Relaxed structures: InGaSSe

Sheets with different numbers of (0001) layers were taken from layered InGaSSe, stacked as in the bulk. Indices refer to the conventional cell of the ordered crystal (R3m). Each sheet stands free in vacuum, and its atoms and in-plane lattice relaxed.

InGaSSe (R3m), relaxed in PBE+D3 (GPAW):
{"group": "R3m", "cell": {"a": 3.844, "c": 24.155}, "sites": [["Ga", "3a", 0, 0, 0.0013], ["In", "3a", 0, 0, 0.1098], ["S", "3a", 0, 0, 0.8264], ["Se", "3a", 0, 0, 0.6203]]}

A sheet of InGaSSe (R3m), 1 layer, relaxed in r2SCAN+D3(BJ) (VASP):
4
Lattice="3.8036 0 0 -1.9018 3.294 0 0 0 18.0074" pbc="T T F"
Se 0 2.196 6.517
Ga 0 0 7.663
In 0 0 10.279
S 0 2.196 11.486

A sheet of InGaSSe (R3m), 1 layer, relaxed in PBE+D3 (GPAW):
4
Lattice="3.8394 0 0 -1.9197 3.325 0 0 0 18.0074" pbc="T T F"
Se 0 2.217 6.497
Ga 0 0 7.664
In 0 0 10.288
S 0 2.217 11.496

A sheet of InGaSSe (R3m), 2 layers, relaxed in r2SCAN+D3(BJ) (VASP):
8
Lattice="3.8051 0 0 -1.9025 3.2953 0 0 0 26.0052" pbc="T T F"
Se 0 2.197 6.455
Ga 0 0 7.599
In 0 0 10.215
S 0 2.197 11.418
Se 1.903 1.098 14.582
Ga 0 2.197 15.724
In 0 2.197 18.34
S 1.903 1.098 19.546

A sheet of InGaSSe (R3m), 2 layers, relaxed in PBE+D3 (GPAW):
8
Lattice="3.8419 0 0 -1.9209 3.3272 0 0 0 26.0052" pbc="T T F"
Se 0 2.218 6.449
Ga 0 0 7.613
In 0 0 10.237
S 0 2.218 11.437
Se 1.921 1.109 14.553
Ga 0 2.218 15.713
In 0 2.218 18.336
S 1.921 1.109 19.543

A sheet of InGaSSe (R3m), 3 layers, relaxed in r2SCAN+D3(BJ) (VASP):
12
Lattice="3.8061 0 0 -1.903 3.2962 0 0 0 34.0031" pbc="T T F"
Se 0 2.197 6.405
Ga 0 0 7.548
In 0 0 10.164
S 0 2.197 11.367
Se 1.903 1.099 14.523
Ga 0 2.197 15.663
In 0 2.197 18.278
S 1.903 1.099 19.479
Se 0 0 22.631
Ga 1.903 1.099 23.771
In 1.903 1.099 26.388
S 0 0 27.593

A sheet of InGaSSe (R3m), 3 layers, relaxed in PBE+D3 (GPAW):
12
Lattice="3.8426 0 0 -1.9213 3.3278 0 0 0 34.0031" pbc="T T F"
Se 0 2.219 6.399
Ga 0 0 7.564
In 0 0 10.188
S 0 2.219 11.388
Se 1.921 1.109 14.505
Ga 0 2.219 15.664
In 0 2.219 18.287
S 1.921 1.109 19.486
Se 0 0 22.599
Ga 1.921 1.109 23.759
In 1.921 1.109 26.382
S 0 0 27.588
